Relaxed structures: ScInAl2O6

In ScInAl2O6, a fraction x of the Al atoms was replaced by Ga. Every composition used one cell of 20 atoms with 4 of these sites, and the atoms and the lattice relaxed.

ScInGa2O6 (R3), relaxed in PBE (Quantum ESPRESSO):
{"group": "R3", "cell": {"a": 5.27, "c": 13.992}, "sites": [["Ga", "3a", 0, 0, 0.3565], ["Ga", "3a", 0, 0, 0.8543], ["In", "3a", 0, 0, 0.6385], ["O", "9b", 0.0415, 0.3508, 0.4192], ["O", "9b", 0.0547, 0.6988, 0.9172], ["Sc", "3a", 0, 0, 0.1415]]}
